La3Ni2IrZn3 (P-6)

This crystal was built from LaIrZn (P-62m) by replacing 66.7% of the Ir by Ni in an ordered pattern.

We optimised the atoms and lattice with plane-wave r2SCAN in VASP, keeping the symmetry. For comparison we relaxed it with PBEsol (VASP), the machine-learned potential PET-OMat-S and MS-B86bl (VASP).

Computing times, on virtual CPUs of a shared Intel Xeon server
Method | k-points | One run
r2SCAN (VASP) | 5×5×8 | not given
PBEsol (VASP) | 5×5×8 | not given
LAK (VASP) | 5×5×8 | not given
MS-B86bl (VASP) | 5×5×8 | not given
PET-OMat-S | n/a | under 1 s on 1 CPU
PBEsol+DMFT (w2dynamics) | 8×6×6 | 11 min on 8 CPUs
One run is the wall time to compute the 9-atom cell from scratch, at fixed geometry with those k-points, plus any analysis of its bands, orbitals and charges, which differs between methods. DMFT's k-points and times are for primitive cells, which can have fewer atoms, and one run covers its bands and all the iterations of its loop.

The properties listed below are for a state with no moment on Ni. MS-B86bl is a meta-GGA “made simple”, meant for molecules on metals. The density of states is a broadened average over interpolated bands, and can be 20% or more from the value at the Fermi level itself.

data_La3Ni2IrZn3
_symmetry_space_group_name_H-M 'P-6'
_symmetry_Int_Tables_number 174
_cell_length_a 7.295
_cell_length_b 7.295
_cell_length_c 3.939
_cell_angle_alpha 90
_cell_angle_beta 90
_cell_angle_gamma 120
loop_
_atom_site_label
_atom_site_fract_x
_atom_site_fract_y
_atom_site_fract_z
Zn1 0.2236 0.0003 0.5
La1 0.5828 0.0004 0
Ni1 0 0 0
Ni2 0.6667 0.3333 0.5
Ir1 0.3333 0.6667 0.5

At 0 K, PET-OMat-S finds no imaginary vibration in a supercell of 18 atoms. Its r2SCAN energy of mixing from LaIrZn and LaNiZn in the P-62m structure is −8 meV/atom.

Formation energy (eV/atom): r2SCAN gives −0.481, PBEsol gives −0.442, PET-OMat-S gives −0.494, MS-B86bl gives −0.426
Volume per atom (Å³): r2SCAN gives 20.17, PBEsol gives 19.45, PET-OMat-S gives 20.50, MS-B86bl gives 20.01
Bulk modulus (GPa): PET-OMat-S gives 76
Density of states within 0.4 eV of E_F (states/eV per atom): r2SCAN gives 0.63, PBEsol gives 0.64, MS-B86bl gives 0.63

It has no band gap in r2SCAN. Dynamical mean-field theory (PBEsol+DMFT in w2dynamics; U = 8.5 eV and J = 0.93 eV on Ni d; no 4f states) describes the paramagnet at 600 K. Such results depend on U and J. The paramagnet is a Fermi liquid. It has a mass enhancement of 1.1 and no large unscreened d moment.